Computed properties of In4BP4Sb (Imm2)

In4BP4Sb was derived from In4GaP4Sb (Imm2; itself made from InP by substitution) by replacing Ga by B.

The geometry is from r2SCAN (VASP, 520 eV cutoff) under symmetry constraints. Values from PBEsol (VASP), the machine-learned potential MACE-MPA-0 and GAM (VASP) follow a separate relaxation.

Computing times, on virtual CPUs of a shared Intel Xeon server
Method | k-points | One run
r2SCAN (VASP) | 6×6×6 | 5.7 min on 4 CPUs
PBEsol (VASP) | 6×6×6 | 3 min on 2 CPUs
GAM (VASP) | 6×6×6 | 3.7 min on 2 CPUs
r2SCAN+rVV10 (VASP) | 6×6×6 | 10 min on 2 CPUs
HSE06 (VASP) | 4×4×4 | 39 min on 16 CPUs
MACE-MPA-0 | n/a | under 1 s on 1 CPU
One run is the wall time to compute the 10-atom cell from scratch, at fixed geometry with those k-points, plus any analysis of its bands, orbitals and charges, which differs between methods.

A machine-learned potential finds that this structure, once disturbed, distorts and gains at least 70 meV per atom. The formation energy's elemental references include orthorhombic P. GAM is a nonseparable gradient functional of the Minnesota family, made for molecules, including those with transition metals.

The crystal is orthorhombic (Imm2). Its primitive cell in POSCAR format:
In4BP4Sb
1.0
0 -4.0781 0
-3.9624 0 0
1.9812 -2.039 -14.9171
P B In Sb
4 1 4 1
Direct
0.1631 0.3369 0.6738
0.7266 0.7734 0.5469
0.9565 0.5435 0.087
0.5596 0.9404 0.8807
0.1958 0.8042 0.6083
0.0099 0.9901 0.9803
0.6126 0.3874 0.7747
0.7784 0.2216 0.4432
0.4066 0.5934 0.1868
0.3409 0.1591 0.3182

B has 4 P at 2.21 to 2.24 Å.

Property | r2SCAN | PBEsol | MACE-MPA-0 | GAM
Formation energy (eV/atom) | −0.042 | 0.072 | 0.025 | 0.247
Volume per atom (Å³) | 24.10 | 23.64 | 24.80 | 24.70
Highest TO phonon at Γ (cm⁻¹) | n/a | 463 | 412 | 439

It has no band gap in r2SCAN.

At 0 K, r2SCAN finds a vibration that is very soft or unstable.